Relaxed structures: ScIrCoGa

Films of ScIrCoGa with (110) faces were cut to different thicknesses. Each has the bulk's composition, and bare surfaces. The in-plane lattice was held at the bulk's, and all atoms relaxed.

ScIrCoGa (F-43m), relaxed in PBEsol:
{"group": "F-43m", "cell": {"a": 6.058}, "sites": [["Co", "4c", 0.25, 0.25, 0.25], ["Ga", "4b", 0, 0, 0.5], ["Ir", "4d", 0.25, 0.25, 0.75], ["Sc", "4a", 0, 0, 0]]}

The (110) surface of ScIrCoGa (F-43m), 6.4 Å film, relaxed in PBEsol:
12
Lattice="6.0578 0 0 0 4.2835 0 0 0 17.2836" pbc="T T F"
Sc 3.032 2.142 6.339
Ga 6.045 2.142 6.483
Ir 1.416 0 6.619
Co 4.67 0 6.703
Ga 3.001 0 8.642
Sc 6.042 0 8.642
Co 1.63 2.142 8.642
Ir 4.437 2.142 8.642
Co 4.67 0 10.581
Ir 1.416 0 10.665
Ga 6.045 2.142 10.8
Sc 3.032 2.142 10.944

The (110) surface of ScIrCoGa (F-43m), 6.4 Å film, relaxed in r2SCAN:
12
Lattice="6.0899 0 0 0 4.3062 0 0 0 17.2836" pbc="T T F"
Sc 3.048 2.153 6.342
Ga 6.076 2.153 6.461
Ir 1.418 0 6.614
Co 4.704 0 6.683
Ga 3.023 0 8.642
Sc 6.07 0 8.642
Co 1.621 2.153 8.642
Ir 4.469 2.153 8.642
Co 4.704 0 10.601
Ir 1.418 0 10.669
Ga 6.076 2.153 10.823
Sc 3.048 2.153 10.942

The (110) surface of ScIrCoGa (F-43m), 8.6 Å film, relaxed in PBEsol:
16
Lattice="6.0578 0 0 0 4.2835 0 0 0 19.4254" pbc="T T F"
Sc 3.006 2.142 6.305
Ga 6.034 2.142 6.372
Ir 1.343 0 6.628
Co 4.759 0 6.699
Co 1.562 2.142 8.531
Ir 4.512 2.142 8.52
Ga 3.012 0 8.584
Sc 0.002 0 8.777
Sc 3.031 2.142 10.649
Ga 6.041 2.142 10.841
Ir 1.483 0 10.905
Co 4.591 0 10.895
Co 1.73 2.142 12.726
Ir 4.372 2.142 12.797
Ga 3.005 0 13.054
Sc 6.035 0 13.12

The (110) surface of ScIrCoGa (F-43m), 8.6 Å film, relaxed in r2SCAN:
16
Lattice="6.0899 0 0 0 4.3062 0 0 0 19.4254" pbc="T T F"
Sc 3.027 2.153 6.3
Ga 6.066 2.153 6.362
Ir 1.346 0 6.612
Co 4.789 0 6.673
Co 1.559 2.153 8.539
Ir 4.54 2.153 8.528
Ga 3.032 0 8.562
Sc 0.001 0 8.765
Sc 3.046 2.153 10.66
Ir 1.495 0 10.897
Co 4.604 0 10.887
Ga 6.077 2.153 10.864
Co 1.744 2.153 12.753
Ir 4.391 2.153 12.814
Ga 3.021 0 13.064
Sc 6.072 0 13.125

The (110) surface of ScIrCoGa (F-43m), 10.7 Å film, spin-polarized, relaxed in PBEsol:
20
Lattice="6.0578 0 0 0 4.2835 0 0 0 21.5673" pbc="T T F"
Sc 3.014 2.142 6.327
Ga 6.035 2.142 6.421
Ir 1.36 0 6.618
Co 4.728 0 6.694
Ga 3.017 0 8.571
Co 1.571 2.142 8.6
Ir 4.496 2.142 8.58
Sc 6.051 0 8.726
Ir 1.565 0 10.784
Co 4.504 0 10.784
Sc 3.054 2.142 10.784
Ga 6.054 2.142 10.784
Sc 6.051 0 12.842
Ga 3.017 0 12.996
Co 1.571 2.142 12.968
Ir 4.496 2.142 12.987
Ir 1.36 0 14.949
Co 4.728 0 14.874
Ga 6.035 2.142 15.146
Sc 3.014 2.142 15.24

The (110) surface of ScIrCoGa (F-43m), 10.7 Å film, spin-polarized, relaxed in r2SCAN (doubtful):
20
Lattice="6.0899 0 0 0 4.3062 0 0 0 21.5673" pbc="T T F"
Sc 3.017 2.153 6.293
Ga 6.081 2.153 6.419
Ir 1.363 0 6.526
Co 4.726 0 6.579
Ga 3.03 0 8.541
Ir 4.526 2.153 8.545
Co 1.571 2.153 8.583
Sc 0.018 0 8.696
Ir 1.574 0 10.784
Co 4.534 0 10.784
Ga 0.009 2.153 10.784
Sc 3.075 2.153 10.784
Sc 0.018 0 12.872
Ga 3.03 0 13.027
Co 1.571 2.153 12.985
Ir 4.526 2.153 13.022
Ir 1.363 0 15.041
Co 4.726 0 14.989
Ga 6.081 2.153 15.148
Sc 3.017 2.153 15.274

The (110) surface of ScIrCoGa (F-43m), 12.9 Å film, relaxed in PBEsol:
24
Lattice="6.0578 0 0 0 4.2835 0 0 0 23.7091" pbc="T T F"
Sc 3.009 2.142 6.318
Ga 6.031 2.142 6.395
Ir 1.35 0 6.618
Co 4.738 0 6.688
Ga 3.013 0 8.578
Co 1.564 2.142 8.583
Ir 4.496 2.142 8.558
Sc 6.049 0 8.731
Ga 0.004 2.142 10.748
Sc 3.046 2.142 10.743
Ir 1.538 0 10.821
Co 4.54 0 10.827
Co 1.511 2.142 12.882
Ir 4.566 2.142 12.888
Sc 0.017 0 12.966
Ga 3.033 0 12.961
Sc 3.02 2.142 14.978
Co 4.593 0 15.126
Ga 6.042 2.142 15.131
Ir 1.467 0 15.151
Co 1.709 2.142 17.021
Ir 4.379 2.142 17.091
Ga 3.002 0 17.314
Sc 6.037 0 17.391

The (110) surface of ScIrCoGa (F-43m), 12.9 Å film, relaxed in r2SCAN:
24
Lattice="6.0899 0 0 0 4.3062 0 0 0 23.7091" pbc="T T F"
Sc 3.029 2.153 6.298
Ga 6.062 2.153 6.368
Ir 1.355 0 6.591
Co 4.766 0 6.651
Ga 3.033 0 8.546
Co 1.562 2.153 8.576
Ir 4.525 2.153 8.553
Sc 6.081 0 8.709
Ga 0.004 2.153 10.749
Sc 3.06 2.153 10.742
Ir 1.545 0 10.812
Co 4.562 0 10.817
Co 1.518 2.153 12.892
Ir 4.59 2.153 12.897
Sc 0.015 0 12.967
Ga 3.049 0 12.96
Sc 3.036 2.153 15
Co 4.607 0 15.133
Ir 1.48 0 15.156
Ga 6.078 2.153 15.163
Co 1.721 2.153 17.058
Ir 4.4 2.153 17.118
Ga 3.017 0 17.341
Sc 6.074 0 17.411
